Relaxed structures: PtTe

In PtTe, a fraction x of the Te atoms was replaced by Se. Every composition used one cell of 16 atoms with 8 of these sites, and the atoms and the lattice relaxed.

PtTe (R-3m), relaxed in r2SCAN+D3(BJ) (VASP):
{"group": "R-3m", "cell": {"a": 3.959, "c": 20.161}, "sites": [["Pt", "6c", 0, 0, 0.1297], ["Te", "6c", 0, 0, 0.402]]}

Pt8Te7Se (R3m), relaxed in rev-vdW-DF2 (VASP):
{"group": "R3m", "cell": {"a": 7.921, "c": 20.132}, "sites": [["Pt", "3a", 0, 0, 0.3658], ["Pt", "3a", 0, 0, 0.6309], ["Pt", "9b", 0.0089, 0.5045, 0.6283], ["Pt", "9b", 0.1668, 0.3336, 0.7041], ["Se", "3a", 0, 0, 0.9058], ["Te", "3a", 0, 0, 0.1003], ["Te", "9b", 0.004, 0.502, 0.0989], ["Te", "9b", 0.1668, 0.3335, 0.2345]]}

Pt8Te3Se5 (Cm), relaxed in rev-vdW-DF2 (VASP):
{"group": "Cm", "cell": {"a": 13.344, "b": 7.695, "c": 7.933, "beta": 123.99}, "sites": [["Pt", "2a", 0.1222, 0.5, 0.3653], ["Pt", "2a", 0.1301, 0, 0.3736], ["Pt", "2a", 0.3672, 0.5, 0.6146], ["Pt", "2a", 0.3721, 0, 0.6327], ["Pt", "4b", 0.1232, 0.2504, 0.6073], ["Pt", "4b", 0.3779, 0.2435, 0.3903], ["Se", "2a", 0.4016, 0, 0.2104], ["Se", "4b", 0.1545, 0.25, 0.2043], ["Se", "4b", 0.3459, 0.2543, 0.7938], ["Te", "2a", 0.1019, 0, 0.8063], ["Te", "2a", 0.1042, 0.5, 0.8091], ["Te", "2a", 0.3979, 0.5, 0.1965]]}

Pt8TeSe7 (R3m), relaxed in rev-vdW-DF2 (VASP):
{"group": "R3m", "cell": {"a": 7.591, "c": 19.526}, "sites": [["Pt", "3a", 0, 0, 0.1203], ["Pt", "3a", 0, 0, 0.8753], ["Pt", "9b", 0.0096, 0.5048, 0.8723], ["Pt", "9b", 0.167, 0.334, 0.4605], ["Se", "3a", 0, 0, 0.4027], ["Se", "9b", 0.0055, 0.5028, 0.4001], ["Se", "9b", 0.1668, 0.3337, 0.9329], ["Te", "3a", 0, 0, 0.6046]]}

PtSe (R-3m), relaxed in r2SCAN+D3(BJ) (VASP):
{"group": "R-3m", "cell": {"a": 3.739, "c": 19.424}, "sites": [["Pt", "6c", 0, 0, 0.1253], ["Se", "6c", 0, 0, 0.4005]]}

PtSe (R-3m), relaxed in rev-vdW-DF2 (VASP):
{"group": "R-3m", "cell": {"a": 3.767, "c": 19.414}, "sites": [["Pt", "6c", 0, 0, 0.1255], ["Se", "6c", 0, 0, 0.3996]]}
